Relaxed structures: Ga3AsSb2

One point defect at a time was put into Ga3AsSb2: As-on-Ga antisite (next to 2 As and 2 Sb); As vacancy. The perfect cell has 30 atoms. Its lattice was held, and the atoms relaxed.

A neutral As-on-Ga antisite (next to 2 As and 2 Sb) in Ga3AsSb2 (Imm2), 30-atom cell, relaxed in PBEsol (GPAW):
30
Lattice="6.3468 6.3366 2.9801 6.3468 -6.3366 2.9801 8.4623 0 -5.9602" pbc="T T T"
As 8.47 0 -4.451
Ga 6.381 0 -3.098
Ga 10.545 0 -3.087
Ga 14.844 -4.355 -2.926
Ga 14.844 4.355 -2.926
Sb 6.345 -2.105 -1.504
Sb 10.575 -2.079 -1.459
Sb 14.802 -2.115 -1.518
Sb 6.345 2.105 -1.504
Sb 10.575 2.079 -1.459
Sb 14.802 2.115 -1.518
Ga 4.228 -2.021 0.045
Ga 4.228 2.021 0.045
Ga 8.429 -1.987 0.073
Ga 12.726 -1.998 0.069
Ga 16.893 -2.02 0.081
Ga 8.429 1.987 0.073
Ga 12.726 1.998 0.069
Ga 16.893 2.02 0.081
Sb 8.475 -4.235 1.464
As 4.144 0 1.482
As 8.247 0 1.512
As 12.915 0 1.493
As 17.011 0 1.483
Sb 8.475 4.235 1.464
As 10.571 0 2.769
Ga 6.197 0 2.865
Ga 14.961 0 2.853
Sb 10.572 -2.101 4.509
Sb 10.572 2.101 4.509

A neutral As vacancy in Ga3AsSb2 (Imm2), 30-atom cell, relaxed in PBEsol (GPAW):
29
Lattice="6.3468 6.3366 2.9801 6.3468 -6.3366 2.9801 8.4623 0 -5.9602" pbc="T T T"
As 8.469 0 -4.482
Ga 6.394 0 -3.092
Ga 10.573 0 -3.105
Ga 14.714 -4.295 -2.899
Ga 14.714 4.295 -2.899
Sb 6.312 -2.227 -1.58
Sb 6.312 2.227 -1.58
Sb 10.649 -2.083 -1.478
Sb 10.649 2.083 -1.478
Sb 14.656 -2.06 -1.386
Sb 14.656 2.06 -1.386
Ga 8.428 -1.987 -0.045
Ga 16.918 -2.026 -0.005
Ga 8.428 1.987 -0.045
Ga 16.918 2.026 -0.005
Ga 4.275 -2.006 0.068
Ga 4.275 2.006 0.068
Ga 12.562 -1.542 0.356
Ga 12.562 1.542 0.356
As 8.453 0 1.432
As 17.004 0 1.445
Sb 8.43 -4.146 1.527
As 4.243 0 1.506
Sb 8.43 4.146 1.527
Ga 10.783 0 2.469
Ga 6.371 0 2.897
Ga 15.191 0 3.125
Sb 10.579 -2.008 4.341
Sb 10.579 2.008 4.341
